Relaxed structures: Ga8As7Sb

One point defect at a time was put into Ga8As7Sb: Ga vacancy (site 2 of 8); As-on-Ga antisite (site 4 of 8); As vacancy (site 4 of 7). The perfect cell has 32 atoms. Its lattice was held, and the atoms relaxed.

A neutral Ga vacancy (site 2 of 8) in Ga8As7Sb (Pm), 32-atom cell, spin-polarized, relaxed in r2SCAN:
31
Lattice="0 8.0776 0 0.4671 0 -9.6365 -9.6455 -4.0388 -0.0054" pbc="T T T"
Ga -5.157 -2.016 -8.864
Ga -5.157 2.016 -8.864
As 0.146 4.039 -8.254
As 0.219 0 -8.232
Ga -1.254 1.985 -8.122
Ga -1.254 6.093 -8.122
As -5.461 4.039 -7.473
As -5.468 0 -7.413
Ga -7.763 0 -6.475
Ga -7.706 4.039 -6.417
As -2.295 2.011 -5.874
As -2.295 6.067 -5.874
Ga -3.688 4.039 -5.759
Ga -3.705 0 -5.631
As -8.01 -1.992 -5.023
As -8.01 1.992 -5.023
Ga -0.634 1.99 -3.997
Ga -0.634 6.088 -3.997
Sb -4.838 4.039 -3.404
Ga -6.368 -1.926 -3.168
Ga -6.368 1.926 -3.168
Sb -4.489 0 -3.01
As -1.005 0 -2.597
As -0.885 4.039 -2.614
Ga -3.081 4.039 -1.444
As -7.432 -2.016 -0.963
As -7.432 2.016 -0.963
Ga -8.874 4.039 -0.863
Ga -8.837 0 -0.814
As -3.412 1.893 -0.312
As -3.412 6.184 -0.312

A neutral Ga vacancy (site 2 of 8) in Ga8As7Sb (Pm), 32-atom cell, spin-polarized, relaxed in PBEsol (doubtful):
31
Lattice="0 8.0672 0 0.4684 0 -9.6128 -9.6267 -4.0336 -0.0032" pbc="T T T"
Ga -5.139 -2.007 -8.838
Ga -5.139 2.007 -8.838
As 0.235 0 -8.216
As 0.123 4.034 -8.25
Ga -1.256 1.966 -8.122
Ga -1.256 6.101 -8.122
As -5.437 4.034 -7.462
As -5.465 0 -7.382
Ga -7.767 0 -6.461
Ga -7.672 4.034 -6.389
As -2.289 2.001 -5.866
As -2.289 6.066 -5.866
Ga -3.668 4.034 -5.746
Ga -3.705 0 -5.592
As -7.986 -1.986 -5
As -7.986 1.986 -5
Ga -0.635 1.975 -3.98
Ga -0.635 6.092 -3.98
Sb -4.813 4.034 -3.389
Ga -6.328 -1.904 -3.152
Ga -6.328 1.904 -3.152
Sb -4.392 0 -2.928
As -1.09 0 -2.574
As -0.901 4.034 -2.613
Ga -3.08 4.034 -1.396
As -7.42 -2.015 -0.961
As -7.42 2.015 -0.961
Ga -8.872 4.034 -0.883
Ga -8.825 0 -0.825
As -3.416 1.825 -0.359
As -3.416 6.242 -0.359

A neutral As-on-Ga antisite (site 4 of 8) in Ga8As7Sb (Pm), 32-atom cell, relaxed in r2SCAN:
32
Lattice="0 8.0776 0 0.4671 0 -9.6365 -9.6455 -4.0388 -0.0054" pbc="T T T"
As -5.172 -2.019 -8.868
Ga -5.191 2.019 -8.887
As 0.228 0.012 -8.216
As 0.228 4.027 -8.216
Ga -1.175 2.019 -7.997
Ga -1.115 6.058 -7.998
As -5.481 0.09 -7.398
As -5.481 3.949 -7.398
Ga -7.74 0.012 -6.424
Ga -7.74 4.026 -6.424
As -2.321 6.058 -5.871
As -2.287 2.019 -5.835
Ga -3.699 0.015 -5.712
Ga -3.699 4.024 -5.712
As -8.025 -2.019 -5.068
As -8.081 2.019 -5.034
Ga -0.601 2.019 -4.028
Ga -0.678 6.058 -4.027
Sb -4.863 -0.001 -3.383
Sb -4.863 4.04 -3.383
Ga -6.446 -2.019 -3.205
Ga -6.451 2.019 -3.207
As -0.849 0.005 -2.631
As -0.849 4.034 -2.631
Ga -3.024 0.018 -1.524
Ga -3.024 4.02 -1.524
As -7.546 -2.019 -1.044
As -7.433 2.019 -0.975
Ga -8.849 0.021 -0.802
Ga -8.849 4.017 -0.802
As -3.174 6.058 -0.193
As -3.351 2.019 -0.135

A neutral As-on-Ga antisite (site 4 of 8) in Ga8As7Sb (Pm), 32-atom cell, relaxed in PBEsol:
32
Lattice="0 8.0672 0 0.4684 0 -9.6128 -9.6267 -4.0336 -0.0032" pbc="T T T"
Ga -5.178 2.017 -8.869
As -5.158 -2.017 -8.842
As 0.226 0.012 -8.197
As 0.226 4.022 -8.197
Ga -1.171 2.017 -7.974
Ga -1.113 6.05 -7.974
As -5.468 0.089 -7.383
As -5.468 3.944 -7.383
Ga -7.722 0.012 -6.408
Ga -7.722 4.022 -6.408
As -2.319 6.05 -5.852
As -2.283 2.017 -5.818
Ga -3.692 0.016 -5.699
Ga -3.692 4.018 -5.699
As -8.009 -2.017 -5.055
As -8.067 2.017 -5.026
Ga -0.598 2.017 -4.015
Ga -0.678 6.05 -4.015
Sb -4.853 0 -3.375
Sb -4.853 4.034 -3.375
Ga -6.43 -2.017 -3.196
Ga -6.439 2.017 -3.204
As -0.843 0.005 -2.623
As -0.843 4.029 -2.623
Ga -3.018 0.02 -1.519
Ga -3.018 4.014 -1.519
As -7.518 -2.017 -1.031
As -7.417 2.017 -0.974
Ga -8.828 0.022 -0.796
Ga -8.828 4.012 -0.796
As -3.183 6.05 -0.188
As -3.344 2.017 -0.134

A neutral As vacancy (site 4 of 7) in Ga8As7Sb (Pm), 32-atom cell, relaxed in r2SCAN:
31
Lattice="0 8.0776 0 0.4671 0 -9.6365 -9.6455 -4.0388 -0.0054" pbc="T T T"
Ga -5.182 -2.019 -8.923
Ga -5.191 2.019 -8.866
As 0.252 0.018 -8.163
As 0.252 4.021 -8.163
Ga -1.19 2.019 -8.013
Ga -1.131 6.058 -7.963
As -5.406 -0.011 -7.466
As -5.406 4.05 -7.466
Ga -7.646 0.03 -6.394
Ga -7.646 4.009 -6.394
As -2.158 2.019 -5.757
As -2.287 6.058 -5.818
Ga -3.657 0.023 -5.689
Ga -3.657 4.016 -5.689
As -8.017 2.019 -4.985
Ga -0.624 6.058 -3.992
Ga -0.338 2.019 -3.914
Ga -7.059 -2.019 -3.65
Sb -5.028 -0.152 -3.455
Sb -5.028 4.191 -3.455
Ga -6.376 2.019 -3.164
As -0.838 -0.015 -2.567
As -0.838 4.054 -2.567
Ga -3.122 -0.035 -1.57
Ga -3.122 4.073 -1.57
As -7.416 -2.019 -1.076
As -7.422 2.019 -0.95
Ga -8.794 -0.01 -0.745
Ga -8.794 4.049 -0.745
As -3.368 2.019 -0.199
As -3.32 6.058 -0.125

A neutral As vacancy (site 4 of 7) in Ga8As7Sb (Pm), 32-atom cell, relaxed in PBEsol:
31
Lattice="0 8.0672 0 0.4684 0 -9.6128 -9.6267 -4.0336 -0.0032" pbc="T T T"
Ga -5.172 -2.017 -8.954
Ga -5.213 2.017 -8.804
As 0.312 0.055 -8.093
As 0.312 3.978 -8.093
Ga -1.185 2.017 -8.005
Ga -1.044 6.05 -7.921
As -5.405 -0.041 -7.445
As -5.405 4.075 -7.445
Ga -7.596 -0.081 -6.237
Ga -7.596 4.114 -6.237
As -2.203 2.017 -5.76
As -2.253 6.05 -5.8
Ga -3.655 0 -5.681
Ga -3.655 4.033 -5.681
As -7.985 2.017 -4.951
Ga -7.166 -2.017 -4.023
Ga -0.605 6.05 -3.962
Ga -0.481 2.017 -3.905
Sb -5.039 -0.206 -3.448
Sb -5.039 4.239 -3.448
Ga -6.351 2.017 -3.137
As -0.838 -0.016 -2.535
As -0.838 4.05 -2.535
Ga -3.132 -0.046 -1.554
Ga -3.132 4.079 -1.554
As -7.342 -2.017 -1.246
As -7.417 2.017 -0.93
Ga -8.741 -0.05 -0.73
Ga -8.741 4.083 -0.73
As -3.393 2.017 -0.19
As -3.271 6.05 -0.09
